Relaxed structures: HfO2

Hydrostatic pressure was applied to HfO2. The atoms and the lattice relaxed at each pressure.

HfO2 (I41/amd), relaxed in r2SCAN (VASP):
{"group": "I4_1/amd", "origin": 2, "cell": {"a": 3.979, "c": 10.475}, "sites": [["Hf", "4b", 0, 0.25, 0.375], ["O", "8e", 0, 0.25, 0.1726]]}

HfO2 (I41/amd), relaxed in r2SCAN-L (VASP):
{"group": "I4_1/amd", "origin": 2, "cell": {"a": 3.989, "c": 10.478}, "sites": [["Hf", "4b", 0, 0.25, 0.375], ["O", "8e", 0, 0.25, 0.1723]]}

HfO2 (I41/amd), relaxed in r2SCAN0 (VASP):
{"group": "I4_1/amd", "origin": 2, "cell": {"a": 3.958, "c": 10.436}, "sites": [["Hf", "4b", 0, 0.25, 0.375], ["O", "8e", 0, 0.25, 0.1729]]}

HfO2 (I41/amd), relaxed in optB88-vdW (SIESTA):
{"group": "I4_1/amd", "origin": 2, "cell": {"a": 4.01, "c": 10.589}, "sites": [["Hf", "4b", 0, 0.25, 0.375], ["O", "8e", 0, 0.25, 0.1729]]}

HfO2 (I41/amd), at 3 GPa, relaxed in r2SCAN (VASP):
{"group": "I4_1/amd", "origin": 2, "cell": {"a": 3.965, "c": 10.394}, "sites": [["Hf", "4b", 0, 0.25, 0.375], ["O", "8e", 0, 0.25, 0.1718]]}

HfO2 (I41/amd), at 3 GPa, relaxed in PBEsol (VASP):
{"group": "I4_1/amd", "origin": 2, "cell": {"a": 3.959, "c": 10.378}, "sites": [["Hf", "4b", 0, 0.25, 0.375], ["O", "8e", 0, 0.25, 0.1719]]}

HfO2 (I41/amd), at 3 GPa, relaxed in r2SCAN-L (VASP):
{"group": "I4_1/amd", "origin": 2, "cell": {"a": 3.974, "c": 10.394}, "sites": [["Hf", "4b", 0, 0.25, 0.375], ["O", "8e", 0, 0.25, 0.1716]]}

HfO2 (I41/amd), at 3 GPa, relaxed in r2SCAN0 (VASP):
{"group": "I4_1/amd", "origin": 2, "cell": {"a": 3.945, "c": 10.363}, "sites": [["Hf", "4b", 0, 0.25, 0.375], ["O", "8e", 0, 0.25, 0.1722]]}

HfO2 (I41/amd), at 3 GPa, relaxed in optB88-vdW (SIESTA):
{"group": "I4_1/amd", "origin": 2, "cell": {"a": 3.998, "c": 10.475}, "sites": [["Hf", "4b", 0, 0.25, 0.375], ["O", "8e", 0, 0.25, 0.1717]]}

HfO2 (I41/amd), at 6 GPa, relaxed in r2SCAN (VASP):
{"group": "I4_1/amd", "origin": 2, "cell": {"a": 3.953, "c": 10.312}, "sites": [["Hf", "4b", 0, 0.25, 0.375], ["O", "8e", 0, 0.25, 0.171]]}

HfO2 (I41/amd), at 6 GPa, relaxed in PBEsol (VASP):
{"group": "I4_1/amd", "origin": 2, "cell": {"a": 3.947, "c": 10.292}, "sites": [["Hf", "4b", 0, 0.25, 0.375], ["O", "8e", 0, 0.25, 0.171]]}

HfO2 (I41/amd), at 6 GPa, relaxed in r2SCAN-L (VASP):
{"group": "I4_1/amd", "origin": 2, "cell": {"a": 3.962, "c": 10.31}, "sites": [["Hf", "4b", 0, 0.25, 0.375], ["O", "8e", 0, 0.25, 0.1707]]}

HfO2 (I41/amd), at 6 GPa, relaxed in r2SCAN0 (VASP):
{"group": "I4_1/amd", "origin": 2, "cell": {"a": 3.933, "c": 10.29}, "sites": [["Hf", "4b", 0, 0.25, 0.375], ["O", "8e", 0, 0.25, 0.1715]]}

HfO2 (I41/amd), at 6 GPa, relaxed in optB88-vdW (SIESTA):
{"group": "I4_1/amd", "origin": 2, "cell": {"a": 3.986, "c": 10.372}, "sites": [["Hf", "4b", 0, 0.25, 0.375], ["O", "8e", 0, 0.25, 0.1706]]}

HfO2 (I41/amd), at 12 GPa, relaxed in r2SCAN (VASP):
{"group": "I4_1/amd", "origin": 2, "cell": {"a": 3.932, "c": 10.149}, "sites": [["Hf", "4b", 0, 0.25, 0.375], ["O", "8e", 0, 0.25, 0.1693]]}

HfO2 (I41/amd), at 12 GPa, relaxed in PBEsol (VASP):
{"group": "I4_1/amd", "origin": 2, "cell": {"a": 3.927, "c": 10.119}, "sites": [["Hf", "4b", 0, 0.25, 0.375], ["O", "8e", 0, 0.25, 0.1691]]}

HfO2 (I41/amd), at 12 GPa, relaxed in r2SCAN-L (VASP):
{"group": "I4_1/amd", "origin": 2, "cell": {"a": 3.942, "c": 10.134}, "sites": [["Hf", "4b", 0, 0.25, 0.375], ["O", "8e", 0, 0.25, 0.1688]]}

HfO2 (I41/amd), at 12 GPa, relaxed in r2SCAN0 (VASP):
{"group": "I4_1/amd", "origin": 2, "cell": {"a": 3.912, "c": 10.143}, "sites": [["Hf", "4b", 0, 0.25, 0.375], ["O", "8e", 0, 0.25, 0.1701]]}

HfO2 (I41/amd), at 12 GPa, relaxed in optB88-vdW (SIESTA):
{"group": "I4_1/amd", "origin": 2, "cell": {"a": 3.965, "c": 10.182}, "sites": [["Hf", "4b", 0, 0.25, 0.375], ["O", "8e", 0, 0.25, 0.1685]]}
